Relaxed structures: NaMoO2

In NaMoO2, every Mo atom was replaced by Cr or W. Each began in the structure of NaMoO2, and the atoms and the lattice relaxed within its symmetry.

NaCrO2 (R-3m), spin-polarized, not the ground state, relaxed in r2SCAN:
{"group": "R-3m", "cell": {"a": 2.989, "c": 15.803}, "sites": [["Cr", "3a", 0, 0, 0], ["Na", "3b", 0, 0, 0.5], ["O", "6c", 0, 0, 0.2676]]}

NaWO2 (R-3m), relaxed in r2SCAN:
{"group": "R-3m", "cell": {"a": 2.812, "c": 17.989}, "sites": [["Na", "3b", 0, 0, 0.5], ["O", "6c", 0, 0, 0.2554], ["W", "3a", 0, 0, 0]]}

NaCrO2 (R-3m), held on the lattice of NaMoO2, spin-polarized, relaxed in r2SCAN:
{"group": "R-3m", "cell": {"a": 2.836, "c": 17.692}, "sites": [["Cr", "3a", 0, 0, 0], ["Na", "3b", 0, 0, 0.5], ["O", "6c", 0, 0, 0.2693]]}
